Crystal record: Cu4Zr2Se3S3 (Cm)

This crystal was built from Cu2ZrS3 (C2/m) by replacing 50% of the S by Se in an ordered pattern.

How was it computed?
The geometry is from HSE06 (our DFT code, 420 eV cutoff) under symmetry constraints. Values from r2SCAN (our DFT code) follow a separate relaxation.

Computing times, on virtual CPUs of a shared AMD EPYC server
Method | k-points | One run
HSE06 (our DFT code) | 4×3×4 | 2.4 min on 2 CPUs
r2SCAN (our DFT code) | 7×4×7 | 3.7 min on 1 CPU
r2SCAN+D3(BJ) (our DFT code) | 7×4×7 | 3.6 min on 2 CPUs
HISS (our DFT code) | 4×3×4 | 1.9 min on 2 CPUs
One run is the wall time to compute the 12-atom cell from scratch, at fixed geometry with those k-points, plus any analysis of its bands, orbitals and charges, which differs between methods. Semilocal runs correct the energies, forces and stresses of HSE06 (our DFT code) and HISS (our DFT code) for a coarse k-mesh, and a single run's time leaves them out.

The formation energy's elemental references include the S8 molecule. The HSE06 k-mesh is coarse, which can put its gap about 0.05 eV off.

Where are the atoms?
data_Cu4Zr2Se3S3
_symmetry_space_group_name_H-M 'Cm'
_symmetry_Int_Tables_number 8
_cell_length_a 19.058
_cell_length_b 3.823
_cell_length_c 6.804
_cell_angle_alpha 90
_cell_angle_beta 97.24
_cell_angle_gamma 90
loop_
_atom_site_label
_atom_site_fract_x
_atom_site_fract_y
_atom_site_fract_z
Se1 0.0834 0 0.8303
Se2 0.9151 0 0.1779
S1 0.2425 0 0.213
Se3 0.7544 0 0.7823
S2 0.4124 0 0.6727
S3 0.5884 0 0.3369
Cu1 0.0462 0 0.1706
Cu2 0.9532 0 0.8396
Cu3 0.2987 0 0.5274
Cu4 0.707 0 0.4435
Zr1 0.3493 0 0.9592
Zr2 0.6494 0 0.0466

What does the calculation predict?
Method | Band gap (eV) | Formation energy (eV/atom) | Volume per atom (Å³)
HSE06 | 1.37 | −0.983 | 20.49
r2SCAN | 0.63 | −0.964 | 20.16

In HSE06 the gap is indirect. The machine-learned potential PET-OMAD-S+D3(BJ) disagrees on the volume per atom, giving 18.14 Å³. SG4 typically makes a semiconductor's gap 1.2 eV too narrow. SG4 in the program VASP disagrees on the band gap, giving 0.23 eV.

What is known of its stability?
At 0 K, HSE06 finds a vibration that is very soft or unstable, though PBEsol in our DFT code finds no imaginary vibration at the zone centre. Its HSE06 energy of mixing from Cu2ZrS3 and Cu2ZrSe3 in the C2/m structure is +8 meV/atom.